Crystal record: BaMgAg2P2O8 (P-3)

BaMgAg2P2O8 was derived from BaMgAg2V2O8 (P-3) by replacing V by As, then replacing As by P.

Method
VASP relaxed the cell in r2SCAN, with PBE PAW potentials (O, Mg, P, Ag, Ba_sv_GW), a 520 eV cutoff, Gaussian smearing of 0.02 eV. That geometry also served for the hybrid HSE06 (VASP). A copy was also relaxed with PBEsol (VASP) and the machine-learned potential SevenNet-0.

Computing times, on virtual CPUs of a shared Intel Xeon server
Method | k-points | One run
r2SCAN (VASP) | 5×5×4 | 4.5 min on 1 CPU
PBEsol (VASP) | 5×5×4 | 3.6 min on 1 CPU
mBJ (VASP) | 5×5×4 | 6.4 min on 1 CPU
B1WC (VASP) | 3×3×2 | 4 min on 8 CPUs
HSE06 (VASP) | 3×3×2 | 4.3 min on 8 CPUs
HSE06+BSE (VASP) | 5×5×3 | 13 min on 16 CPUs
SevenNet-0 | n/a | under 1 s on 1 CPU
One run is the wall time to compute the 14-atom cell from scratch, at fixed geometry with those k-points, plus any analysis of its bands, orbitals and charges, which differs between methods. The time of a method with +BSE in its name includes its semilocal bands and screening, but not the run whose gap it borrows.

The formation energy's elemental references include orthorhombic P.

Structure
{"space_group": "P-3 (No. 147)", "abc_angstrom": [5.301, 5.301, 7.206], "angles": [90, 90, 120], "sites": [["O", "2d", 0.6667, 0.3333, 0.0413], ["O", "6g", 0.355, 0.2317, 0.3252], ["Mg", "1b", 0, 0, 0.5], ["P", "2d", 0.6667, 0.3333, 0.2525], ["Ag", "2d", 0.3333, 0.6667, 0.3071], ["Ba", "1a", 0, 0, 0]]}

Stability
At 0 K, PBEsol finds no imaginary vibration at the zone centre.

Properties
Property | Method and value
Band gap (eV) | r2SCAN gives 3.01, HSE06 gives 4.30, PBEsol gives 2.42
Formation energy (eV/atom) | r2SCAN gives −2.382, PBEsol gives −2.196, SevenNet-0 gives −2.150
Volume per atom (Å³) | r2SCAN gives 12.53, PBEsol gives 12.42, SevenNet-0 gives 13.14
Mean static permittivity | PBEsol gives 14.1
Bulk modulus (GPa) | r2SCAN gives 101, PBEsol gives 98, SevenNet-0 gives 82
Harmonic-mean electron mass (m_e) | r2SCAN gives 0.445, PBEsol gives 0.422
Mean electronic permittivity | PBEsol gives 3.58

In r2SCAN the gap is indirect; the valence edge is mainly Ag d and O p; the conduction edge is mainly Ag s and O s. Excitons were added by the Bethe-Salpeter equation (HSE06+BSE, in VASP), on r2SCAN bands moved rigidly to the gap of HSE06. In tests, such excitons' binding energies lay 10 to 90% above those of published calculations. The ions are held still. In a polar crystal their screening weakens the real binding, at times severalfold if it is well under 1 eV. The equation's k-mesh and limited bands can put its refractive index 5% off, or 10% near the absorption edge. HSE06's gap is often 1 to 3 eV too narrow in a wide-gap crystal, and about 1 eV in a thin film, which puts the excitons too low by as much, and an index up to 15% too high. In HSE06+BSE, the lowest direct exciton's binding energy is 1.15 eV, the lowest bright exciton's energy is 4.10 eV and the mean refractive index at 589 nm is 1.84. The binding energy counts from the smallest direct gap, and that exciton is dark or weak.